Relaxed structures: La5Ti2O12

One point defect at a time was put into La5Ti2O12: Ti vacancy; La vacancy (site 2 of 3). The perfect cell has 38 atoms. Its lattice was held, and the atoms relaxed.

La5Ti2O12 (C2/m), relaxed in r2SCAN:
{"group": "C2/m", "cell": {"a": 12.85, "b": 6.072, "c": 7.732, "beta": 107.22}, "sites": [["La", "2a", 0, 0, 0], ["La", "4i", 0.1894, 0.5, 0.8538], ["La", "4i", 0.1945, 0.5, 0.339], ["O", "4i", 0.0015, 0, 0.67], ["O", "4i", 0.0017, 0.5, 0.3303], ["O", "8j", 0.1554, 0.2481, 0.0789], ["O", "8j", 0.1567, 0.2631, 0.5776], ["Ti", "4h", 0, 0.2373, 0.5]]}

La5Ti2O12 (C2/m), relaxed in PBEsol:
{"group": "C2/m", "cell": {"a": 12.751, "b": 6.026, "c": 7.666, "beta": 107.21}, "sites": [["La", "2a", 0, 0, 0], ["La", "4i", 0.1897, 0.5, 0.8537], ["La", "4i", 0.1943, 0.5, 0.339], ["O", "4i", 0.0015, 0, 0.6714], ["O", "4i", 0.0017, 0.5, 0.3291], ["O", "8j", 0.1555, 0.2478, 0.0789], ["O", "8j", 0.1577, 0.2637, 0.5782], ["Ti", "4h", 0, 0.2377, 0.5]]}

A neutral Ti vacancy in La5Ti2O12 (C2/m), 38-atom cell, relaxed in r2SCAN:
37
Lattice="-6.4251 -3.0361 -0.0022 -4.1332 3.0361 -7.3866 2.2919 -6.0721 -7.3844" pbc="T T T"
O -6.44 -4.635 -14.162
La -6.524 -3.025 -12.268
O -2.614 -2.926 -12.346
O -4.868 -4.621 -11.645
Ti -2.935 -1.554 -11.135
Ti -3.047 -4.47 -11.013
O -7.528 -4.461 -10.522
O -1.21 -4.639 -10.421
La -5.815 -6.153 -9.923
O -3.333 0.046 -9.907
O -3.379 -2.832 -9.836
O -3.532 -5.498 -9.499
La -1.414 -6.185 -8.507
La -7.809 -3.048 -8.488
O -6.044 -4.586 -8.01
O 0.477 -4.632 -7.972
O -5.922 -1.603 -7.963
O -5.947 1.44 -7.876
La -4.087 -3.248 -7.545
La -4.163 2.956 -7.294
O -2.347 -1.606 -6.855
O -2.229 -4.604 -6.802
O -8.739 -1.593 -6.844
La -0.453 -3.051 -6.326
La -6.861 -0.109 -6.215
O -4.799 -3.25 -5.188
O -4.833 -6.064 -4.974
O -4.873 0.418 -5.044
La -2.589 -0.139 -4.889
O -7.524 -1.445 -4.372
O -0.688 -4.428 -4.298
O -0.637 -1.576 -4.325
Ti -5.242 -4.246 -3.715
O -3.397 -4.595 -3.123
O -3.117 -1.432 -2.99
La -1.608 -3.059 -2.45
O -5.714 -3.254 -2.255

A neutral Ti vacancy in La5Ti2O12 (C2/m), 38-atom cell, relaxed in PBEsol:
37
Lattice="-6.3755 -3.013 -0.0035 -4.1029 3.013 -7.3252 2.2726 -6.026 -7.3216" pbc="T T T"
O -6.39 -4.598 -14.041
O -2.59 -2.916 -12.253
La -6.479 -3.002 -12.165
O -4.838 -4.593 -11.552
Ti -2.918 -1.55 -11.045
Ti -3.02 -4.445 -10.914
O -7.462 -4.424 -10.434
O -1.185 -4.615 -10.334
La -5.774 -6.099 -9.84
O -3.318 0.042 -9.817
O -3.351 -2.816 -9.743
O -3.51 -5.461 -9.401
La -1.4 -6.129 -8.431
La -7.753 -3.02 -8.422
O 0.469 -4.594 -7.904
O -6.003 -4.548 -7.95
O -5.885 -1.589 -7.902
O -5.909 1.433 -7.811
La -4.059 -3.221 -7.48
La -4.13 2.937 -7.243
O -8.669 -1.573 -6.786
O -2.328 -1.588 -6.793
O -2.209 -4.563 -6.744
La -0.455 -3.02 -6.269
La -6.812 -0.102 -6.166
O -4.775 -3.234 -5.167
O -4.83 0.393 -5.006
O -4.799 -6.013 -4.937
La -2.555 -0.118 -4.841
O -0.693 -4.397 -4.266
O -0.655 -1.576 -4.287
O -7.453 -1.423 -4.332
Ti -5.204 -4.219 -3.692
O -3.362 -4.567 -3.096
O -3.095 -1.414 -2.966
La -1.6 -3.032 -2.435
O -5.67 -3.235 -2.228

A neutral La vacancy (site 2 of 3) in La5Ti2O12 (C2/m), 38-atom cell, relaxed in r2SCAN:
37
Lattice="-6.4251 -3.0361 -0.0022 -4.1332 3.0361 -7.3866 2.2919 -6.0721 -7.3844" pbc="T T T"
La -6.546 -3.077 -12.278
O -2.518 -3.028 -12.288
O -4.729 -4.531 -11.888
Ti -2.985 -1.601 -11.083
Ti -3.097 -4.527 -11.003
O -1.244 -4.697 -10.51
O -7.652 -4.408 -10.512
O -7.565 -1.627 -10.51
O -3.376 -6.072 -9.865
O -3.449 -3.029 -9.834
O -3.414 -0.005 -9.83
La -1.323 -6.054 -8.458
La -7.776 -3.054 -8.467
O -5.945 -1.499 -8.037
O -5.914 1.494 -8.029
O 0.45 -4.787 -7.615
O -6.008 -4.306 -7.573
La -4.131 -3.022 -7.388
O -2.301 -7.598 -6.865
O -2.347 -4.539 -6.822
O -8.727 -1.528 -6.83
O -2.363 -1.529 -6.797
La -0.46 -3.047 -6.362
La -6.879 -0.003 -6.334
O -4.867 -0.021 -4.961
O -4.88 -6.065 -4.949
O -4.804 -3.049 -4.904
La -2.421 0.043 -4.853
O -7.013 -1.53 -4.441
O -0.705 -4.468 -4.318
O -0.672 -1.581 -4.292
Ti -5.266 -4.455 -3.722
Ti -5.362 -1.542 -3.648
O -3.418 -1.422 -3.116
La -1.725 -3.035 -2.558
O -5.663 -3.043 -2.443
La -6.404 -3.053 -0.031

A neutral La vacancy (site 2 of 3) in La5Ti2O12 (C2/m), 38-atom cell, relaxed in PBEsol:
37
Lattice="-6.3755 -3.013 -0.0035 -4.1029 3.013 -7.3252 2.2726 -6.026 -7.3216" pbc="T T T"
La -6.498 -3.05 -12.174
O -2.493 -3.006 -12.198
O -4.707 -4.503 -11.789
Ti -2.949 -1.596 -10.992
Ti -3.065 -4.502 -10.917
O -1.221 -4.667 -10.421
O -7.578 -4.365 -10.419
O -7.497 -1.611 -10.418
O -3.356 -6.031 -9.772
O -3.42 -3.005 -9.743
O -3.39 0.006 -9.742
La -1.319 -6.011 -8.394
La -7.719 -3.027 -8.401
O -5.902 -1.489 -7.971
O -5.876 1.486 -7.964
O 0.44 -4.755 -7.549
O -5.968 -4.265 -7.497
La -4.101 -2.998 -7.324
La -10.464 -0.02 -7.348
O -2.284 -7.543 -6.805
O -2.328 -4.501 -6.765
O -8.662 -1.513 -6.775
O -2.347 -1.519 -6.743
La -0.462 -3.024 -6.303
La -6.831 -0.002 -6.282
O -4.838 -6.016 -4.919
O -4.76 -3.023 -4.871
O -4.831 -0.015 -4.931
La -2.408 0.038 -4.813
O -6.974 -1.517 -4.415
O -0.707 -4.429 -4.284
O -0.68 -1.572 -4.264
Ti -5.227 -4.429 -3.693
Ti -5.329 -1.535 -3.614
O -3.387 -1.414 -3.089
La -1.706 -3.011 -2.538
O -5.632 -3.022 -2.412
